Relaxed structures: AuCrTe2

Biaxial strain was applied to AuCrTe2 in the (11-20) plane. Positive strain is tensile. The atoms and the rest of the lattice relaxed, so that the only stress is the imposed one.

AuCrTe2 (P-3m1), -2% biaxial strain in the (11-20) plane, spin-polarized, relaxed in PBE (VASP):
{"group": "C2/m", "cell": {"a": 7.336, "b": 4.437, "c": 5.783, "beta": 90.0}, "sites": [["Au", "2a", 0, 0, 0], ["Cr", "2c", 0, 0, 0.5], ["Te", "4i", 0.1643, 0.5, 0.7194]]}

AuCrTe2 (P-3m1), -1% biaxial strain in the (11-20) plane, spin-polarized, relaxed in PBE (VASP):
{"group": "C2/m", "cell": {"a": 7.411, "b": 4.378, "c": 5.842, "beta": 90.0}, "sites": [["Au", "2a", 0, 0, 0], ["Cr", "2c", 0, 0, 0.5], ["Te", "4i", 0.1656, 0.5, 0.7196]]}

AuCrTe2 (P-3m1), +1% biaxial strain in the (11-20) plane, spin-polarized, relaxed in PBE (VASP):
{"group": "C2/m", "cell": {"a": 7.561, "b": 4.268, "c": 5.96, "beta": 90.0}, "sites": [["Au", "2a", 0, 0, 0], ["Cr", "2c", 0, 0, 0.5], ["Te", "4i", 0.1675, 0.5, 0.7202]]}

AuCrTe2 (P-3m1), +2% biaxial strain in the (11-20) plane, spin-polarized, relaxed in PBE (VASP):
{"group": "C2/m", "cell": {"a": 7.636, "b": 4.215, "c": 6.019, "beta": 90.0}, "sites": [["Au", "2a", 0, 0, 0], ["Cr", "2c", 0, 0, 0.5], ["Te", "4i", 0.168, 0.5, 0.7208]]}

AuCrTe2 (P-3m1), +2% biaxial strain in the (11-20) plane, other dimensions held, spin-polarized, relaxed in PBE (VASP):
{"group": "C2/m", "cell": {"a": 7.636, "b": 4.322, "c": 6.019, "beta": 90.0}, "sites": [["Au", "2a", 0, 0, 0], ["Cr", "2c", 0, 0, 0.5], ["Te", "4i", 0.167, 0.5, 0.7198]]}
